Monoclinic NdV4Mn3O12 from first principles

The starting structure is Materials Project mp-1105305.

VASP relaxed the atoms and the lattice in PBE+U, with PBE PAW potentials (O, V_pv, Mn_pv, Nd_3), a 520 eV cutoff, Gaussian smearing of 0.05 eV, U = 3.25 eV on V d, U = 3.9 eV on Mn d and 4×4×4 k-points along the computed cell's own vectors. r2SCAN was run once at that geometry, with no U, from the same starting spins. The spins are collinear and spin–orbit coupling is left out, so no moment has an orbital part. An atom's moment is the part within a sphere round it, so the atoms' moments needn't add up to the cell's. In a test, such moments on V to Ni lay typically 0.2 to 0.4 μB from measured ordered moments. In a test, a search of spin orders like the one below ended with antiparallel spins for three in four known antiferromagnets, and with parallel ones for seven in eight ferromagnets.

Computing times, on virtual CPUs of a shared Intel Xeon server
Method | k-points | Work | Runs | Total CPU time
PBE+U (VASP) | 4×4×4 | 1 cell of 20 atoms, relaxed | 16 | 33 h
r2SCAN (VASP) | 4×4×4 | 1 cell of 20 atoms, fixed geometry | 1 | 2.3 h
A total includes any relaxation, mostly from another method's geometry, and further runs for band edges, spin states, other properties or references, whose cells and meshes can differ.

The relaxed crystal lies within 0.1 Å of the higher symmetry Immm. In a test of crystals so near a higher symmetry, about one in twenty had stopped over 1 meV per atom short of its minimum. The 4f electrons of Nd are frozen in the core, as in Nd³⁺, so no computed moment includes theirs. By Hund's rules the free ion has 3.27 μB, from spin and orbit together, and a crystal's field can lower that. The PBE+U formation energy is against the pure elements, each relaxed by the same method but with no U on V or Mn. It includes the fitted corrections of Wang et al. (2021) that the Materials Project uses: −0.687 eV for each O, −1.700 eV for each V and −1.668 eV for each Mn. In a test on known compounds, such values lay typically 0.05 eV per atom from measured enthalpies, and over 0.18 in one case of ten. It doesn't show whether the crystal is stable against other compounds.

The crystal is monoclinic, C2/m (No. 12), with a = 10.679 Å, b = 7.665 Å, c = 7.528 Å, β = 134.8°. These and the sites are of the conventional cell, and the computed one has 20 atoms.

Element | Site | Position | Spin moment in PBE+U, without the 4f electrons of Nd (μB) | Spin moment in r2SCAN, without the 4f electrons of Nd (μB)
O | 4i | 0.1800, 0, 0.4888 | 0.04 | 0.02
O | 4i | 0.8213, 0, 0.1281 | 0.08 | 0.06
O | 8j | 0.0058, 0.2943, 0.1937 | 0.00 | 0.00
O | 8j | 0.2885, 0.1797, 0.2948 | −0.01 | −0.01
V | 4f | 1/4, 1/4, 1/2 | 1.06 | 1.12
V | 4e | 1/4, 1/4, 0 | −1.78 | −1.64
Mn | 2b | 0, 1/2, 0 | 4.57 | 4.40
Mn | 2d | 0, 1/2, 1/2 | 4.56 | 4.40
Mn | 2c | 0, 0, 1/2 | −4.09 | −4.00
Nd | 2a | 0, 0, 0 | 0.01 | 0.01

Property | Method and value
Net spin moment of the 20-atom cell, without the 4f electrons of Nd | PBE+U gives 4.00 μB, r2SCAN gives 4.04 μB
Formation energy | PBE+U gives −2.528 eV/atom
Volume | PBE+U gives 10.94 Å³ per atom

In PBE+U the state given has antiparallel spins that don't cancel, and a gap at the computed k-points. Its spins started with sizes of 3 μB on V and 5 μB on Mn. The crystal was first relaxed from a start with parallel spins, and two other patterns of signs were then tried at that geometry. The lower lay 107 meV per atom of Mn or V below the first state, so it was relaxed in its turn and is the one given. The first had parallel spins, with a net moment of 20.00 μB for this cell. An order that wasn't tried may lie lower. The relaxation kept the symmetry of the atoms and their starting spins. Any distortions of under 0.02 Å were then averaged out. The crystal started in the space group Im-3 and ended in C2/m. That change may belong to this one state at 0 K, and need not be seen in a sample.